Relaxed structures: CuScO2

One point defect at a time was put into CuScO2: O vacancy; Cu vacancy. The perfect cell has 32 atoms. Its lattice was held, and the atoms relaxed.

A neutral O vacancy in CuScO2 (P63/mmc), 32-atom cell, relaxed in PBE (VASP):
{"group": "P3m1", "cell": {"a": 6.499, "c": 11.463}, "sites": [["Cu", "1a", 0, 0, 0.2817], ["Cu", "1c", "2/3", "1/3", 0.7507], ["Cu", "3d", 0.0097, 0.5049, 0.2497], ["Cu", "3d", 0.1578, 0.3155, 0.747], ["O", "1a", 0, 0, 0.0959], ["O", "1c", "2/3", "1/3", 0.5876], ["O", "1c", "2/3", "1/3", 0.912], ["O", "3d", 0.0021, 0.5011, 0.411], ["O", "3d", 0.0045, 0.5022, 0.0887], ["O", "3d", 0.1614, 0.3228, 0.5841], ["O", "3d", 0.1648, 0.3297, 0.9086], ["Sc", "1b", "1/3", "2/3", 0.5001], ["Sc", "1b", "1/3", "2/3", 0.994], ["Sc", "3d", 0.3298, 0.1649, 0.004], ["Sc", "3d", 0.3391, 0.1696, 0.496]]}

A neutral Cu vacancy in CuScO2 (P63/mmc), 32-atom cell, spin-polarized, relaxed in PBE (VASP):
{"group": "P-6m2", "cell": {"a": 6.499, "c": 11.463}, "sites": [["Cu", "1c", "1/3", "2/3", 0], ["Cu", "3j", 0.3484, 0.1742, 0], ["Cu", "3k", 0.5054, 0.0108, 0.5], ["O", "2g", 0, 0, 0.3302], ["O", "2h", "1/3", "2/3", 0.1601], ["O", "6n", 0.3389, 0.1694, 0.1596], ["O", "6n", 0.5003, 0.0007, 0.3405], ["Sc", "2i", "2/3", "1/3", 0.25], ["Sc", "6n", 0.1634, 0.3268, 0.2522]]}
